Relaxed structures: ZnSiN2

A uniaxial stress strained ZnSiN2 along [0001]. Positive strain is tensile. Indices refer to the conventional cell of the ordered crystal (R-3m). The atoms and the rest of the lattice relaxed, so that the only stress is the imposed one.

ZnSiN2 (R-3m), +0.5% uniaxial strain along [0001], relaxed in r2SCAN (VASP):
{"group": "R-3m", "cell": {"a": 2.819, "c": 14.986}, "sites": [["N", "6c", 0, 0, 0.2659], ["Si", "3a", 0, 0, 0], ["Zn", "3b", 0, 0, 0.5]]}

ZnSiN2 (R-3m), +0.5% uniaxial strain along [0001], relaxed in PBEsol (Quantum ESPRESSO):
{"group": "R-3m", "cell": {"a": 2.817, "c": 14.958}, "sites": [["N", "6c", 0, 0, 0.2657], ["Si", "3a", 0, 0, 0], ["Zn", "3b", 0, 0, 0.5]]}

ZnSiN2 (R-3m), +1% uniaxial strain along [0001], relaxed in r2SCAN (VASP):
{"group": "R-3m", "cell": {"a": 2.817, "c": 15.061}, "sites": [["N", "6c", 0, 0, 0.2661], ["Si", "3a", 0, 0, 0], ["Zn", "3b", 0, 0, 0.5]]}

ZnSiN2 (R-3m), +1% uniaxial strain along [0001], relaxed in PBEsol (Quantum ESPRESSO):
{"group": "R-3m", "cell": {"a": 2.815, "c": 15.033}, "sites": [["N", "6c", 0, 0, 0.2659], ["Si", "3a", 0, 0, 0], ["Zn", "3b", 0, 0, 0.5]]}

ZnSiN2 (R-3m), +1.5% uniaxial strain along [0001], relaxed in r2SCAN (VASP):
{"group": "R-3m", "cell": {"a": 2.815, "c": 15.135}, "sites": [["N", "6c", 0, 0, 0.2663], ["Si", "3a", 0, 0, 0], ["Zn", "3b", 0, 0, 0.5]]}

ZnSiN2 (R-3m), +1.5% uniaxial strain along [0001], relaxed in PBEsol (Quantum ESPRESSO):
{"group": "R-3m", "cell": {"a": 2.813, "c": 15.107}, "sites": [["N", "6c", 0, 0, 0.266], ["Si", "3a", 0, 0, 0], ["Zn", "3b", 0, 0, 0.5]]}

ZnSiN2 (R-3m), +1.5% uniaxial strain along [0001], other dimensions held, relaxed in r2SCAN (VASP):
{"group": "R-3m", "cell": {"a": 2.821, "c": 15.135}, "sites": [["N", "6c", 0, 0, 0.2663], ["Si", "3a", 0, 0, 0], ["Zn", "3b", 0, 0, 0.5]]}

ZnSiN2 (R-3m), +1.5% uniaxial strain along [0001], other dimensions held, relaxed in PBEsol (Quantum ESPRESSO):
{"group": "R-3m", "cell": {"a": 2.819, "c": 15.107}, "sites": [["N", "6c", 0, 0, 0.266], ["Si", "3a", 0, 0, 0], ["Zn", "3b", 0, 0, 0.5]]}
